Relaxed structures: GeTe2

In GeTe2, a fraction x of the Ge atoms was replaced by Ti. Every composition used one cell of 12 atoms with 4 of these sites, and the atoms and the lattice relaxed.

GeTe2 (Pbcn), relaxed in N12 (VASP):
{"group": "Pbcn", "cell": {"a": 5.952, "b": 7.471, "c": 7.874}, "sites": [["Ge", "4c", 0, 0.097, 0.75], ["Te", "8d", 0.1747, 0.3764, 0.5274]]}

GeTe2 (Pbcn), relaxed in HSE12+SOC (our DFT code):
{"group": "Pbcn", "cell": {"a": 6.095, "b": 7.646, "c": 7.937}, "sites": [["Ge", "4c", 0, 0.1155, 0.75], ["Te", "8d", 0.1728, 0.3854, 0.5301]]}

GeTe2 (Pbcn), relaxed in LDA (CP2K):
{"group": "Pbcn", "cell": {"a": 5.849, "b": 7.596, "c": 7.806}, "sites": [["Ge", "4c", 0, 0.0937, 0.75], ["Te", "8d", 0.1791, 0.3746, 0.5319]]}

TiGe3Te8 (P2), relaxed in PBEsol (our DFT code):
{"group": "P2", "cell": {"a": 5.804, "b": 7.676, "c": 7.626, "beta": 91.92}, "sites": [["Ge", "1a", 0, 0.9009, 0], ["Ge", "1c", 0.5, 0.3848, 0], ["Ge", "1d", 0.5, 0.6065, 0.5], ["Te", "2e", 0.1773, 0.3737, 0.2908], ["Te", "2e", 0.1936, 0.6228, 0.7949], ["Te", "2e", 0.2628, 0.894, 0.3266], ["Te", "2e", 0.3184, 0.1024, 0.7728], ["Ti", "1b", 0, 0.1222, 0.5]]}

TiGe3Te8 (P2), relaxed in HSE06 (our DFT code):
{"group": "P2", "cell": {"a": 5.915, "b": 7.787, "c": 7.741, "beta": 91.98}, "sites": [["Ge", "1a", 0, 0.8918, 0], ["Ge", "1c", 0.5, 0.3652, 0], ["Ge", "1d", 0.5, 0.6196, 0.5], ["Te", "2e", 0.1686, 0.3845, 0.2873], ["Te", "2e", 0.1853, 0.6119, 0.7907], ["Te", "2e", 0.2558, 0.905, 0.334], ["Te", "2e", 0.3214, 0.0968, 0.7741], ["Ti", "1b", 0, 0.1272, 0.5]]}

TiGeTe4 (P21212), relaxed in PBEsol (our DFT code):
{"group": "P2_12_12", "cell": {"a": 5.791, "b": 7.36, "c": 7.695}, "sites": [["Ge", "2b", 0, 0.5, 0.8541], ["Te", "4c", 0.193, 0.7861, 0.3719], ["Te", "4c", 0.2323, 0.3284, 0.1441], ["Ti", "2a", 0, 0, 0.6292]]}

TiGeTe4 (P21212), relaxed in N12 (VASP):
{"group": "P2_12_12", "cell": {"a": 5.778, "b": 7.346, "c": 7.644}, "sites": [["Ge", "2b", 0, 0.5, 0.8516], ["Te", "4c", 0.1914, 0.7834, 0.3723], ["Te", "4c", 0.2339, 0.329, 0.1441], ["Ti", "2a", 0, 0, 0.6288]]}

TiGeTe4 (P21212), relaxed in HSE06 (our DFT code):
{"group": "P2_12_12", "cell": {"a": 5.807, "b": 7.406, "c": 7.893}, "sites": [["Ge", "2b", 0, 0.5, 0.8499], ["Te", "4c", 0.1879, 0.7895, 0.3673], ["Te", "4c", 0.237, 0.3356, 0.151], ["Ti", "2a", 0, 0, 0.6261]]}

TiGeTe4 (P21212), relaxed in HSE12+SOC (our DFT code):
{"group": "P2_12_12", "cell": {"a": 5.783, "b": 7.323, "c": 8.136}, "sites": [["Ge", "2b", 0, 0.5, 0.8363], ["Te", "4c", 0.1923, 0.7963, 0.369], ["Te", "4c", 0.2383, 0.3405, 0.1559], ["Ti", "2a", 0, 0, 0.6257]]}

TiGeTe4 (P21212), relaxed in LDA (CP2K):
{"group": "P2_12_12", "cell": {"a": 5.772, "b": 7.3, "c": 7.748}, "sites": [["Ge", "2b", 0, 0.5, 0.8531], ["Te", "4c", 0.1958, 0.7895, 0.3719], ["Te", "4c", 0.2335, 0.3296, 0.1456], ["Ti", "2a", 0, 0, 0.6292]]}

Ti3GeTe8 (P2), relaxed in PBEsol (our DFT code):
{"group": "P2", "cell": {"a": 5.948, "b": 7.881, "c": 6.843, "beta": 90.19}, "sites": [["Ge", "1a", 0, 0.8906, 0], ["Te", "2e", 0.2206, 0.6004, 0.8099], ["Te", "2e", 0.228, 0.3802, 0.321], ["Te", "2e", 0.2751, 0.8857, 0.339], ["Te", "2e", 0.2856, 0.1279, 0.8054], ["Ti", "1b", 0, 0.1148, 0.5], ["Ti", "1c", 0.5, 0.3911, 0], ["Ti", "1d", 0.5, 0.6151, 0.5]]}

Ti3GeTe8 (P2), relaxed in HSE06 (our DFT code):
{"group": "P2", "cell": {"a": 6.035, "b": 7.948, "c": 6.909, "beta": 90.09}, "sites": [["Ge", "1b", 0, 0.1114, 0.5], ["Te", "2e", 0.2329, 0.3994, 0.6865], ["Te", "2e", 0.2407, 0.6205, 0.1747], ["Te", "2e", 0.2698, 0.1122, 0.163], ["Te", "2e", 0.2725, 0.8738, 0.6902], ["Ti", "1a", 0, 0.8832, 0], ["Ti", "1c", 0.5, 0.382, 0], ["Ti", "1d", 0.5, 0.6115, 0.5]]}

TiTe2 (Pbcn), relaxed in r2SCAN (our DFT code):
{"group": "Pbcn", "cell": {"a": 6.161, "b": 7.979, "c": 6.742}, "sites": [["Te", "8d", 0.2389, 0.377, 0.5743], ["Ti", "4c", 0, 0.1053, 0.75]]}

TiTe2 (Pbcn), relaxed in PBEsol (our DFT code):
{"group": "Pbcn", "cell": {"a": 6.051, "b": 7.837, "c": 6.568}, "sites": [["Te", "8d", 0.2266, 0.3779, 0.5715], ["Ti", "4c", 0, 0.1025, 0.75]]}

TiTe2 (Pbcn), relaxed in N12 (VASP):
{"group": "Pbcn", "cell": {"a": 6.089, "b": 7.792, "c": 6.454}, "sites": [["Te", "8d", 0.2288, 0.3747, 0.5723], ["Ti", "4c", 0, 0.0982, 0.75]]}

TiTe2 (Pbcn), relaxed in HSE06 (our DFT code):
{"group": "Pbcn", "cell": {"a": 6.127, "b": 7.918, "c": 6.678}, "sites": [["Te", "8d", 0.2379, 0.3773, 0.5736], ["Ti", "4c", 0, 0.1042, 0.75]]}

TiTe2 (Pbcn), relaxed in HSE12+SOC (our DFT code):
{"group": "Pbcn", "cell": {"a": 6.137, "b": 7.917, "c": 6.683}, "sites": [["Te", "8d", 0.2399, 0.377, 0.5739], ["Ti", "4c", 0, 0.1043, 0.75]]}

TiTe2 (Pbcn), relaxed in LDA (CP2K):
{"group": "Pbcn", "cell": {"a": 6.02, "b": 7.813, "c": 6.561}, "sites": [["Te", "8d", 0.2284, 0.3779, 0.5713], ["Ti", "4c", 0, 0.1026, 0.75]]}
